Orthorhombic Pb2SbAsO4I2 from first principles

Pb2SbAsO4I2 was built from PbSbO2I (Cmcm) by replacing 50% of the Sb by As in an ordered pattern.

Method
Structure relaxed by r2SCAN in our DFT code. Also run on that structure: G0W0@HSE06 (VASP).

Computing times, on virtual CPUs of a shared AMD EPYC server
Method | k-points | One run
r2SCAN (our DFT code) | 5×5×5 | 74 s on 1 CPU
rSCAN (VASP) | 5×5×5 | not given
HSE06 (our DFT code) | 3×3×3 | 63 s on 1 CPU
DD-r2SCANH (our DFT code) | 3×3×3 | 45 s on 2 CPUs
G0W0@HSE06 (VASP) | 2×2×2 | not given
evGW0@r2SCAN (VASP) | 2×2×2 | not given
One run is the wall time to compute the 10-atom cell from scratch, at fixed geometry with those k-points, plus any analysis of its bands, orbitals and charges, which differs between methods. One run of DD-r2SCANH (our DFT code) leaves out the run for its permittivity.

A machine-learned potential finds that this structure, once disturbed, distorts and gains at least 15 meV per atom. The G0W0@HSE06 k-mesh misses a band edge, which was reached by a step of 0.39 eV along the r2SCAN bands. Spin-orbit coupling is left out of the properties listed below, though the crystal holds I, Pb and Sb. The formation energy's elemental references include the I2 molecule.

Structure
data_Pb2SbAsO4I2
_symmetry_space_group_name_H-M 'Amm2'
_symmetry_Int_Tables_number 38
_cell_length_a 5.439
_cell_length_b 5.769
_cell_length_c 13.806
_cell_angle_alpha 90
_cell_angle_beta 90
_cell_angle_gamma 90
loop_
_atom_site_label
_atom_site_fract_x
_atom_site_fract_y
_atom_site_fract_z
O1 0.2587 0.2153 0.4984
As1 0.5 0 0.4421
Sb1 0 0 0.5682
I1 0.5 0 0.7558
I2 0 0 0.2462
Pb1 0.5 0 0.1016
Pb2 0 0 0.8926

Properties
Property | Method and value
Band gap (eV) | r2SCAN gives 2.15, G0W0@HSE06 gives 3.01
Formation energy (eV/atom) | r2SCAN gives −1.184
Volume per atom (Å³) | r2SCAN gives 21.66
Mean static permittivity | r2SCAN gives 38.4

In r2SCAN the gap is indirect; the valence edge is mainly I p and O p. The self-consistent evGW0@r2SCAN in the program VASP gives a band gap of 2.76 eV.

Stability
At 0 K, r2SCAN finds no imaginary vibration at the zone centre, though the machine-learned potential MACE-MPA-0+D3(BJ) finds it unstable, with imaginary vibration in a supercell of 80 atoms (down to 51i cm⁻¹).